Computed properties of Ge3Bi6SbAs2 (C2/m)

Ge3Bi6SbAs2 was modelled from SnBi2Sb (R-3m) by replacing 66.7% of the Sb by As in an ordered pattern, then replacing Sn by Ge.

The geometry is from r2SCAN (VASP, 500 eV cutoff) under symmetry constraints. Values from PBEsol (GPAW), the machine-learned potential PET-MAD-S 1.6 and vdW-DF2 (VASP) follow a separate relaxation.

Computing times, on virtual CPUs of a shared Intel Xeon server
Method | k-points | One run
r2SCAN (VASP) | 5×5×5 | not given
PBEsol (GPAW) | 5×5×5 | 3 min on 6 CPUs
vdW-DF2 (VASP) | 5×5×5 | not given
PET-MAD-S 1.6 | n/a | under 1 s on 1 CPU
One run is the wall time to compute the 12-atom cell from scratch, at fixed geometry with those k-points, plus any analysis of its bands, orbitals and charges, which differs between methods.

A machine-learned potential finds that this structure, once disturbed, distorts and gains at least 13 meV per atom. vdW-DF2 is the second nonlocal van der Waals functional, made for molecules. The density of states is a broadened average over interpolated bands, and can be 20% or more from the value at the Fermi level itself.

Method | Formation energy (eV/atom) | Volume per atom (Å³) | Density of states within 0.4 eV of E_F (states/eV per atom)
r2SCAN | 0.193 | 27.43 | 0.50
PBEsol | 0.117 | 26.75 | 0.52
PET-MAD-S 1.6 | 0.222 | 27.80 | n/a
vdW-DF2 | 0.192 | 31.92 | 0.64

It has no band gap in r2SCAN.

At 0 K, PET-MAD-S 1.6 finds it unstable, with imaginary vibration at the zone centre (down to 113i cm⁻¹). In r2SCAN it is unstable against its elements.

data_Ge3Bi6SbAs2
_symmetry_space_group_name_H-M 'C2/m'
_symmetry_Int_Tables_number 12
_cell_length_a 7.473
_cell_length_b 12.741
_cell_length_c 7.319
_cell_angle_alpha 90
_cell_angle_beta 109.16
_cell_angle_gamma 90
loop_
_atom_site_label
_atom_site_fract_x
_atom_site_fract_y
_atom_site_fract_z
Ge1 0 0.3391 0
Ge2 0 0 0
As1 0 0.1681 0.5
Sb1 0 0.5 0.5
Bi1 0.2404 0.1721 0.2388
Bi2 0.2407 0 0.7556